Relaxed structures: Pb5S2SeTe2

Biaxial strain was applied to Pb5S2SeTe2 in the (110) plane. Positive strain is tensile. Indices refer to the conventional cell of the ordered crystal (I4mm). The atoms and the rest of the lattice relaxed, so that the only stress is the imposed one.

Pb5S2SeTe2 (I4mm), unstable to distortion according to a learned potential, relaxed in r2SCAN (VASP):
{"group": "I4mm", "cell": {"a": 4.42, "c": 31.962}, "sites": [["Pb", "2a", 0, 0, 0.1993], ["Pb", "2a", 0, 0, 0.4046], ["Pb", "2a", 0, 0, 0.6096], ["Pb", "2a", 0, 0, 0.8105], ["Pb", "2a", 0, 0, 0.996], ["S", "2a", 0, 0, 0.6964], ["S", "2a", 0, 0, 0.8988], ["Se", "2a", 0, 0, 0.4943], ["Te", "2a", 0, 0, 0.0941], ["Te", "2a", 0, 0, 0.2963]]}

Pb5S2SeTe2 (I4mm), unstable to distortion according to a learned potential, relaxed in PBEsol (VASP):
{"group": "I4mm", "cell": {"a": 4.364, "c": 31.28}, "sites": [["Pb", "2a", 0, 0, 0.199], ["Pb", "2a", 0, 0, 0.4042], ["Pb", "2a", 0, 0, 0.6093], ["Pb", "2a", 0, 0, 0.8079], ["Pb", "2a", 0, 0, 0.9947], ["S", "2a", 0, 0, 0.6985], ["S", "2a", 0, 0, 0.8984], ["Se", "2a", 0, 0, 0.4964], ["Te", "2a", 0, 0, 0.0943], ["Te", "2a", 0, 0, 0.2974]]}

Pb5S2SeTe2 (I4mm), unstable to distortion according to a learned potential, relaxed in LAK (VASP):
{"group": "I4mm", "cell": {"a": 4.503, "c": 33.076}, "sites": [["Pb", "2a", 0, 0, 0.201], ["Pb", "2a", 0, 0, 0.4055], ["Pb", "2a", 0, 0, 0.6107], ["Pb", "2a", 0, 0, 0.8128], ["Pb", "2a", 0, 0, 0.9977], ["S", "2a", 0, 0, 0.6948], ["S", "2a", 0, 0, 0.898], ["Se", "2a", 0, 0, 0.4919], ["Te", "2a", 0, 0, 0.0926], ["Te", "2a", 0, 0, 0.2948]]}

Pb5S2SeTe2 (I4mm), +0.8% biaxial strain in the (110) plane, relaxed in r2SCAN (VASP):
{"group": "Fmm2", "cell": {"a": 6.239, "b": 6.3, "c": 32.227}, "sites": [["Pb", "4a", 0, 0, 0.0036], ["Pb", "4a", 0, 0, 0.1884], ["Pb", "4a", 0, 0, 0.3902], ["Pb", "4a", 0, 0, 0.5952], ["Pb", "4a", 0, 0, 0.8006], ["S", "4a", 0, 0, 0.101], ["S", "4a", 0, 0, 0.3043], ["Se", "4a", 0, 0, 0.5064], ["Te", "4a", 0, 0, 0.7041], ["Te", "4a", 0, 0, 0.9061]]}

Pb5S2SeTe2 (I4mm), +0.8% biaxial strain in the (110) plane, relaxed in PBEsol (VASP):
{"group": "Fmm2", "cell": {"a": 6.162, "b": 6.221, "c": 31.531}, "sites": [["Pb", "4a", 0, 0, 0.0049], ["Pb", "4a", 0, 0, 0.1907], ["Pb", "4a", 0, 0, 0.3905], ["Pb", "4a", 0, 0, 0.5957], ["Pb", "4a", 0, 0, 0.8011], ["S", "4a", 0, 0, 0.1012], ["S", "4a", 0, 0, 0.3024], ["Se", "4a", 0, 0, 0.5046], ["Te", "4a", 0, 0, 0.7032], ["Te", "4a", 0, 0, 0.9058]]}

Pb5S2SeTe2 (I4mm), +0.8% biaxial strain in the (110) plane, relaxed in LAK (VASP):
{"group": "Fmm2", "cell": {"a": 6.352, "b": 6.419, "c": 33.345}, "sites": [["Pb", "4a", 0, 0, 0.002], ["Pb", "4a", 0, 0, 0.1865], ["Pb", "4a", 0, 0, 0.3891], ["Pb", "4a", 0, 0, 0.5942], ["Pb", "4a", 0, 0, 0.7986], ["S", "4a", 0, 0, 0.102], ["S", "4a", 0, 0, 0.3057], ["Se", "4a", 0, 0, 0.5086], ["Te", "4a", 0, 0, 0.7055], ["Te", "4a", 0, 0, 0.9078]]}

Pb5S2SeTe2 (I4mm), +1.6% biaxial strain in the (110) plane, relaxed in r2SCAN (VASP):
{"group": "Fmm2", "cell": {"a": 6.226, "b": 6.35, "c": 32.483}, "sites": [["Pb", "4a", 0, 0, 0.0032], ["Pb", "4a", 0, 0, 0.1875], ["Pb", "4a", 0, 0, 0.39], ["Pb", "4a", 0, 0, 0.5949], ["Pb", "4a", 0, 0, 0.8005], ["S", "4a", 0, 0, 0.1009], ["S", "4a", 0, 0, 0.3049], ["Se", "4a", 0, 0, 0.5071], ["Te", "4a", 0, 0, 0.7046], ["Te", "4a", 0, 0, 0.9065]]}

Pb5S2SeTe2 (I4mm), +1.6% biaxial strain in the (110) plane, relaxed in PBEsol (VASP):
{"group": "Fmm2", "cell": {"a": 6.152, "b": 6.27, "c": 31.781}, "sites": [["Pb", "4a", 0, 0, 0.0045], ["Pb", "4a", 0, 0, 0.1893], ["Pb", "4a", 0, 0, 0.3903], ["Pb", "4a", 0, 0, 0.5955], ["Pb", "4a", 0, 0, 0.8011], ["S", "4a", 0, 0, 0.1009], ["S", "4a", 0, 0, 0.3033], ["Se", "4a", 0, 0, 0.5054], ["Te", "4a", 0, 0, 0.7037], ["Te", "4a", 0, 0, 0.906]]}

Pb5S2SeTe2 (I4mm), +1.6% biaxial strain in the (110) plane, relaxed in LAK (VASP):
{"group": "Fmm2", "cell": {"a": 6.335, "b": 6.47, "c": 33.61}, "sites": [["Pb", "4a", 0, 0, 0.0016], ["Pb", "4a", 0, 0, 0.186], ["Pb", "4a", 0, 0, 0.3887], ["Pb", "4a", 0, 0, 0.5941], ["Pb", "4a", 0, 0, 0.7982], ["S", "4a", 0, 0, 0.1023], ["S", "4a", 0, 0, 0.306], ["Se", "4a", 0, 0, 0.5092], ["Te", "4a", 0, 0, 0.7058], ["Te", "4a", 0, 0, 0.9081]]}

Pb5S2SeTe2 (I4mm), +2.4% biaxial strain in the (110) plane, relaxed in r2SCAN (VASP):
{"group": "Fmm2", "cell": {"a": 6.213, "b": 6.4, "c": 32.739}, "sites": [["Pb", "4a", 0, 0, 0.0029], ["Pb", "4a", 0, 0, 0.1866], ["Pb", "4a", 0, 0, 0.3898], ["Pb", "4a", 0, 0, 0.5946], ["Pb", "4a", 0, 0, 0.8003], ["S", "4a", 0, 0, 0.1008], ["S", "4a", 0, 0, 0.3055], ["Se", "4a", 0, 0, 0.5077], ["Te", "4a", 0, 0, 0.705], ["Te", "4a", 0, 0, 0.9068]]}

Pb5S2SeTe2 (I4mm), +2.4% biaxial strain in the (110) plane, relaxed in PBEsol (VASP):
{"group": "Fmm2", "cell": {"a": 6.141, "b": 6.32, "c": 32.031}, "sites": [["Pb", "4a", 0, 0, 0.0041], ["Pb", "4a", 0, 0, 0.1881], ["Pb", "4a", 0, 0, 0.3902], ["Pb", "4a", 0, 0, 0.5953], ["Pb", "4a", 0, 0, 0.8011], ["S", "4a", 0, 0, 0.1005], ["S", "4a", 0, 0, 0.3042], ["Se", "4a", 0, 0, 0.5061], ["Te", "4a", 0, 0, 0.7041], ["Te", "4a", 0, 0, 0.9062]]}

Pb5S2SeTe2 (I4mm), +2.4% biaxial strain in the (110) plane, relaxed in LAK (VASP):
{"group": "Fmm2", "cell": {"a": 6.317, "b": 6.521, "c": 33.875}, "sites": [["Pb", "4a", 0, 0, 0.0013], ["Pb", "4a", 0, 0, 0.1853], ["Pb", "4a", 0, 0, 0.3884], ["Pb", "4a", 0, 0, 0.5939], ["Pb", "4a", 0, 0, 0.7979], ["S", "4a", 0, 0, 0.1024], ["S", "4a", 0, 0, 0.3064], ["Se", "4a", 0, 0, 0.5097], ["Te", "4a", 0, 0, 0.7061], ["Te", "4a", 0, 0, 0.9085]]}

Pb5S2SeTe2 (I4mm), +2.4% biaxial strain in the (110) plane, other dimensions held, relaxed in r2SCAN (VASP):
{"group": "Fmm2", "cell": {"a": 6.25, "b": 6.4, "c": 32.739}, "sites": [["Pb", "4a", 0, 0, 0.0029], ["Pb", "4a", 0, 0, 0.1867], ["Pb", "4a", 0, 0, 0.3899], ["Pb", "4a", 0, 0, 0.5946], ["Pb", "4a", 0, 0, 0.8003], ["S", "4a", 0, 0, 0.1009], ["S", "4a", 0, 0, 0.3056], ["Se", "4a", 0, 0, 0.5076], ["Te", "4a", 0, 0, 0.7048], ["Te", "4a", 0, 0, 0.9067]]}

Pb5S2SeTe2 (I4mm), +2.4% biaxial strain in the (110) plane, other dimensions held, relaxed in PBEsol (VASP):
{"group": "Fmm2", "cell": {"a": 6.172, "b": 6.32, "c": 32.031}, "sites": [["Pb", "4a", 0, 0, 0.0041], ["Pb", "4a", 0, 0, 0.1882], ["Pb", "4a", 0, 0, 0.3903], ["Pb", "4a", 0, 0, 0.5953], ["Pb", "4a", 0, 0, 0.8011], ["S", "4a", 0, 0, 0.1006], ["S", "4a", 0, 0, 0.3043], ["Se", "4a", 0, 0, 0.5061], ["Te", "4a", 0, 0, 0.704], ["Te", "4a", 0, 0, 0.9061]]}

Pb5S2SeTe2 (I4mm), +2.4% biaxial strain in the (110) plane, other dimensions held, relaxed in LAK (VASP):
{"group": "Fmm2", "cell": {"a": 6.368, "b": 6.521, "c": 33.875}, "sites": [["Pb", "4a", 0, 0, 0.0012], ["Pb", "4a", 0, 0, 0.1855], ["Pb", "4a", 0, 0, 0.3885], ["Pb", "4a", 0, 0, 0.5939], ["Pb", "4a", 0, 0, 0.7978], ["S", "4a", 0, 0, 0.1026], ["S", "4a", 0, 0, 0.3065], ["Se", "4a", 0, 0, 0.5097], ["Te", "4a", 0, 0, 0.706], ["Te", "4a", 0, 0, 0.9084]]}
